Tetragonal LaCu2BiO2Se2 from first principles

The starting structure is a calculated one from the Open Quantum Materials Database.

Our DFT code relaxed the cell in PBEsol, with our DFT code's soft PAW datasets, plane waves to 420 eV, Gaussian smearing of 0.1 eV. That geometry also served for the hybrid HSE06 (our DFT code) and r2SCAN+SOC (VASP). A copy was also relaxed with the machine-learned potential MACE-MPA-0.

Computing times, on virtual CPUs of a shared AMD EPYC server
Method | k-points | One run
PBEsol (our DFT code) | 10×10×4 | 1.7 min on 1 CPU
r2SCAN (VASP) | 10×10×4 | not given
MGGAC (VASP) | 10×10×4 | not given
r2SCAN+SOC (VASP) | 10×10×4 | not given
HISS (our DFT code) | 5×5×3 | 3.1 min on 2 CPUs
HSE06 (our DFT code) | 10×10×4 | 5.8 min on 8 CPUs
MACE-MPA-0 | n/a | under 1 s on 1 CPU
One run is the wall time to compute the 8-atom cell from scratch, at fixed geometry with those k-points, plus any analysis of its bands, orbitals and charges, which differs between methods.

The crystal is tetragonal (P4mm). Its primitive cell in fractional coordinates:
a, b, c = 3.964, 3.964, 8.728 Å; α, β, γ = 90°, 90°, 90°
O 0.5 0 0.1463
O 0 0.5 0.1463
Cu 0.5 0 0.6474
Cu 0 0.5 0.6474
Se 0 0 0.4796
Se 0.5 0.5 0.8198
La 0 0 0.9958
Bi 0.5 0.5 0.281

La has 4 O at 2.38 Å; Bi has 4 O at 2.30 Å.

At 0 K, MACE-MPA-0 finds it unstable against strain.

Property | Method and value
Band gap (eV) | PBEsol gives 0.26, HSE06 gives 1.17, r2SCAN+SOC gives 0.40
Formation energy (eV/atom) | PBEsol gives −1.357, MACE-MPA-0 gives −1.386
Volume per atom (Å³) | PBEsol gives 17.15, MACE-MPA-0 gives 18.15
Harmonic-mean electron mass (m_e) | HSE06 gives 0.217, r2SCAN+SOC gives 0.245
Harmonic-mean hole mass (m_e) | HSE06 gives 1.05, r2SCAN+SOC gives 0.97

The PBEsol gap is so narrow that the bands may be crossed or inverted. The hybrid HISS in our DFT code disagrees on the band gap, giving 1.54 eV.